Relaxed structures: MoPt2Si3

In MoPt2Si3, a fraction x of the Mo atoms was replaced by W. Every composition used one cell of 12 atoms with 2 of these sites, and the atoms and the lattice relaxed.

MoPt2Si3 (Pmc21), relaxed in r2SCAN (VASP):
{"group": "Pmc2_1", "cell": {"a": 3.495, "b": 9.201, "c": 5.499}, "sites": [["Mo", "2a", 0, 0.1049, 0.9999], ["Pt", "2a", 0, 0.2149, 0.5005], ["Pt", "2b", 0.5, 0.4705, 0.4997], ["Si", "2a", 0, 0.3736, 0.8441], ["Si", "2b", 0.5, 0.0655, 0.6714], ["Si", "2b", 0.5, 0.278, 0.184]]}

MoPt2Si3 (Pmc21), relaxed in MS0 (VASP):
{"group": "Pmc2_1", "cell": {"a": 3.499, "b": 9.117, "c": 5.453}, "sites": [["Mo", "2a", 0, 0.1049, 0.9989], ["Pt", "2a", 0, 0.2151, 0.4981], ["Pt", "2b", 0.5, 0.4678, 0.505], ["Si", "2a", 0, 0.3763, 0.8428], ["Si", "2b", 0.5, 0.0667, 0.6693], ["Si", "2b", 0.5, 0.2774, 0.1855]]}

MoWPt4Si6 (Pm), relaxed in PBEsol (GPAW):
{"group": "Pm", "cell": {"a": 5.472, "b": 3.502, "c": 9.146, "beta": 90.03}, "sites": [["Mo", "1a", 0.5006, 0, 0.1051], ["Pt", "1a", 0.0019, 0, 0.2134], ["Pt", "1a", 0.5024, 0, 0.7868], ["Pt", "1b", 0.4956, 0.5, 0.5329], ["Pt", "1b", 0.9957, 0.5, 0.467], ["Si", "1a", 0.157, 0, 0.6246], ["Si", "1a", 0.657, 0, 0.3751], ["Si", "1b", 0.3168, 0.5, 0.2776], ["Si", "1b", 0.3288, 0.5, 0.9357], ["Si", "1b", 0.8182, 0.5, 0.7217], ["Si", "1b", 0.826, 0.5, 0.0652], ["W", "1a", 0.0011, 0, 0.8949]]}

MoWPt4Si6 (Pm), relaxed in MS0 (VASP):
{"group": "Pm", "cell": {"a": 5.453, "b": 3.504, "c": 9.107, "beta": 90.06}, "sites": [["Mo", "1a", 0.5002, 0, 0.105], ["Pt", "1a", 0.0017, 0, 0.2145], ["Pt", "1a", 0.5028, 0, 0.7855], ["Pt", "1b", 0.4952, 0.5, 0.5327], ["Pt", "1b", 0.9952, 0.5, 0.4674], ["Si", "1a", 0.1572, 0, 0.6237], ["Si", "1a", 0.6575, 0, 0.3766], ["Si", "1b", 0.3144, 0.5, 0.2777], ["Si", "1b", 0.3306, 0.5, 0.9334], ["Si", "1b", 0.8165, 0.5, 0.7221], ["Si", "1b", 0.8285, 0.5, 0.0667], ["W", "1a", 0.0012, 0, 0.8948]]}

WPt2Si3 (Pmc21), relaxed in PBEsol (GPAW):
{"group": "Pmc2_1", "cell": {"a": 3.506, "b": 9.147, "c": 5.475}, "sites": [["Pt", "2a", 0, 0.2134, 0.4976], ["Pt", "2b", 0.5, 0.4669, 0.5043], ["Si", "2a", 0, 0.3755, 0.8431], ["Si", "2b", 0.5, 0.0654, 0.6729], ["Si", "2b", 0.5, 0.2786, 0.1819], ["W", "2a", 0, 0.1052, 0.9997]]}

WPt2Si3 (Pmc21), relaxed in MS0 (VASP):
{"group": "Pmc2_1", "cell": {"a": 3.507, "b": 9.1, "c": 5.454}, "sites": [["Pt", "2a", 0, 0.214, 0.4974], ["Pt", "2b", 0.5, 0.467, 0.5047], ["Si", "2a", 0, 0.3764, 0.8427], ["Si", "2b", 0.5, 0.0667, 0.6713], ["Si", "2b", 0.5, 0.2783, 0.1838], ["W", "2a", 0, 0.1055, 0.9996]]}
